Relaxed structures: ScCu2GaO4

The Sc and Ga atoms of ScCu2GaO4 were arranged in different patterns on the sites that they share. All patterns used one cell of 24 atoms with 6 of these sites, and the atoms and the lattice relaxed.

ScCu2GaO4 (P-31m), relaxed in PBEsol (Quantum ESPRESSO):
{"group": "P-31m", "cell": {"a": 5.346, "c": 11.363}, "sites": [["Cu", "6k", 0, 0.3317, 0.249], ["Ga", "1b", 0, 0, 0.5], ["Ga", "2c", "1/3", "2/3", 0], ["O", "6k", 0, 0.3191, 0.4093], ["O", "6k", 0, 0.3485, 0.0881], ["Sc", "1a", 0, 0, 0], ["Sc", "2d", "1/3", "2/3", 0.5]]}

ScCu2GaO4 (P312), relaxed in PBEsol (Quantum ESPRESSO):
{"group": "P312", "cell": {"a": 5.342, "c": 11.375}, "sites": [["Cu", "6l", 0.008, 0.3508, 0.249], ["Ga", "1c", "1/3", "2/3", 0], ["Ga", "1d", "1/3", "2/3", 0.5], ["Ga", "1e", "2/3", "1/3", 0], ["O", "6l", 0, 0.3485, 0.0881], ["O", "6l", 0.0142, 0.3474, 0.4093], ["Sc", "1a", 0, 0, 0], ["Sc", "1b", 0, 0, 0.5], ["Sc", "1f", "2/3", "1/3", 0.5]]}
